AsAlN2 (P3m1)

This crystal was built from GaAlN2 (P3m1) by replacing Ga by As.

How was it computed?
Quantum ESPRESSO relaxed the cell in PBEsol, with PseudoDojo 0.4.1 norm-conserving PBEsol pseudopotentials, cutoffs of 90 Ry for the orbitals and 360 Ry for the density, and Gaussian smearing of 0.02 eV. A copy was also relaxed with the machine-learned potential PET-OMat-S and LDA (VASP).

Computing times, on virtual CPUs of a shared server
Method | k-points | One run
PBEsol (Quantum ESPRESSO) | 11×11×6 | 5.7 min on 1 CPU
LDA (VASP) | 11×11×6 | not given
SCAN (VASP) | 11×11×6 | not given
PET-OMat-S | n/a | under 1 s on 1 CPU
One run is the wall time to compute the 4-atom cell from scratch, at fixed geometry with those k-points, plus any analysis of its bands, orbitals and charges, which differs between methods.

The cell's proportions changed by 32% as it relaxed. A machine-learned potential finds that this structure, once disturbed, distorts and gains at least 45 meV per atom.

Where are the atoms?
data_AsAlN2
_symmetry_space_group_name_H-M 'P3m1'
_symmetry_Int_Tables_number 156
_cell_length_a 3.092
_cell_length_b 3.092
_cell_length_c 6.6
_cell_angle_alpha 90
_cell_angle_beta 90
_cell_angle_gamma 120
loop_
_atom_site_label
_atom_site_fract_x
_atom_site_fract_y
_atom_site_fract_z
N1 0 0 0.0359
N2 0.3333 0.6667 0.6754
Al1 0.3333 0.6667 0.9936
As1 0 0 0.5315

Al has 4 N at 1.81 to 2.10 Å; As has 3 N at 2.02 Å.

What is known of its stability?
At 0 K, PET-OMat-S finds it unstable against strain.

What does the calculation predict?
Property | Method and value
Formation energy (eV/atom) | PBEsol gives −0.271, PET-OMat-S gives −0.247
Volume per atom (Å³) | PBEsol gives 13.67, PET-OMat-S gives 14.67, LDA gives 13.28

It has no band gap in PBEsol.